Relaxed structures: YAl

In YAl, every Y atom was replaced by La or Lu. Each began in the structure of YAl, and the atoms and the lattice relaxed within its symmetry.

YAl (Pm-3m), relaxed in GAM (VASP):
{"group": "Pm-3m", "cell": {"a": 3.542}, "sites": [["Al", "1b", 0.5, 0.5, 0.5], ["Y", "1a", 0, 0, 0]]}

YAl (Pm-3m), relaxed in LDA (GPAW):
{"group": "Pm-3m", "cell": {"a": 3.528}, "sites": [["Al", "1b", 0.5, 0.5, 0.5], ["Y", "1a", 0, 0, 0]]}

YAl (Pm-3m), relaxed in HSEsol (VASP):
{"group": "Pm-3m", "cell": {"a": 3.564}, "sites": [["Al", "1b", 0.5, 0.5, 0.5], ["Y", "1a", 0, 0, 0]]}

YAl (Pm-3m), relaxed in vdW-DF-C09 (SIESTA):
{"group": "Pm-3m", "cell": {"a": 3.57}, "sites": [["Al", "1b", 0.5, 0.5, 0.5], ["Y", "1a", 0, 0, 0]]}

LaAl (Pm-3m), relaxed in r2SCAN (VASP):
{"group": "Pm-3m", "cell": {"a": 3.809}, "sites": [["Al", "1b", 0.5, 0.5, 0.5], ["La", "1a", 0, 0, 0]]}

LaAl (Pm-3m), relaxed in GAM (VASP):
{"group": "Pm-3m", "cell": {"a": 3.718}, "sites": [["Al", "1b", 0.5, 0.5, 0.5], ["La", "1a", 0, 0, 0]]}

LaAl (Pm-3m), relaxed in LDA (GPAW):
{"group": "Pm-3m", "cell": {"a": 3.721}, "sites": [["Al", "1b", 0.5, 0.5, 0.5], ["La", "1a", 0, 0, 0]]}

LaAl (Pm-3m), relaxed in HSEsol (VASP):
{"group": "Pm-3m", "cell": {"a": 3.766}, "sites": [["Al", "1b", 0.5, 0.5, 0.5], ["La", "1a", 0, 0, 0]]}

LaAl (Pm-3m), relaxed in HSE06 (VASP):
{"group": "Pm-3m", "cell": {"a": 3.798}, "sites": [["Al", "1b", 0.5, 0.5, 0.5], ["La", "1a", 0, 0, 0]]}

LaAl (Pm-3m), relaxed in vdW-DF-C09 (SIESTA):
{"group": "Pm-3m", "cell": {"a": 3.783}, "sites": [["Al", "1b", 0.5, 0.5, 0.5], ["La", "1a", 0, 0, 0]]}

LuAl (Pm-3m), relaxed in PBEsol (VASP):
{"group": "Pm-3m", "cell": {"a": 3.47}, "sites": [["Al", "1b", 0.5, 0.5, 0.5], ["Lu", "1a", 0, 0, 0]]}

LuAl (Pm-3m), relaxed in GAM (VASP):
{"group": "Pm-3m", "cell": {"a": 3.495}, "sites": [["Al", "1b", 0.5, 0.5, 0.5], ["Lu", "1a", 0, 0, 0]]}

LuAl (Pm-3m), relaxed in LDA (GPAW):
{"group": "Pm-3m", "cell": {"a": 3.427}, "sites": [["Al", "1b", 0.5, 0.5, 0.5], ["Lu", "1a", 0, 0, 0]]}

LuAl (Pm-3m), relaxed in HSEsol (VASP):
{"group": "Pm-3m", "cell": {"a": 3.491}, "sites": [["Al", "1b", 0.5, 0.5, 0.5], ["Lu", "1a", 0, 0, 0]]}

LuAl (Pm-3m), relaxed in HSE06 (VASP):
{"group": "Pm-3m", "cell": {"a": 3.528}, "sites": [["Al", "1b", 0.5, 0.5, 0.5], ["Lu", "1a", 0, 0, 0]]}

LuAl (Pm-3m), relaxed in vdW-DF-C09 (SIESTA):
{"group": "Pm-3m", "cell": {"a": 3.475}, "sites": [["Al", "1b", 0.5, 0.5, 0.5], ["Lu", "1a", 0, 0, 0]]}

LaAl (Pm-3m), held on the lattice of YAl, relaxed in r2SCAN (VASP):
{"group": "Pm-3m", "cell": {"a": 3.602}, "sites": [["Al", "1b", 0.5, 0.5, 0.5], ["La", "1a", 0, 0, 0]]}

LaAl (Pm-3m), held on the lattice of YAl, relaxed in PBEsol (VASP):
{"group": "Pm-3m", "cell": {"a": 3.564}, "sites": [["Al", "1b", 0.5, 0.5, 0.5], ["La", "1a", 0, 0, 0]]}

LaAl (Pm-3m), held on the lattice of YAl, relaxed in GAM (VASP):
{"group": "Pm-3m", "cell": {"a": 3.542}, "sites": [["Al", "1b", 0.5, 0.5, 0.5], ["La", "1a", 0, 0, 0]]}

LaAl (Pm-3m), held on the lattice of YAl, relaxed in LDA (GPAW):
{"group": "Pm-3m", "cell": {"a": 3.528}, "sites": [["Al", "1b", 0.5, 0.5, 0.5], ["La", "1a", 0, 0, 0]]}

LaAl (Pm-3m), held on the lattice of YAl, relaxed in HSEsol (VASP):
{"group": "Pm-3m", "cell": {"a": 3.562}, "sites": [["Al", "1b", 0.5, 0.5, 0.5], ["La", "1a", 0, 0, 0]]}

LaAl (Pm-3m), held on the lattice of YAl, relaxed in HSE06 (VASP):
{"group": "Pm-3m", "cell": {"a": 3.59}, "sites": [["Al", "1b", 0.5, 0.5, 0.5], ["La", "1a", 0, 0, 0]]}

LaAl (Pm-3m), held on the lattice of YAl, relaxed in vdW-DF-C09 (SIESTA):
{"group": "Pm-3m", "cell": {"a": 3.57}, "sites": [["Al", "1b", 0.5, 0.5, 0.5], ["La", "1a", 0, 0, 0]]}
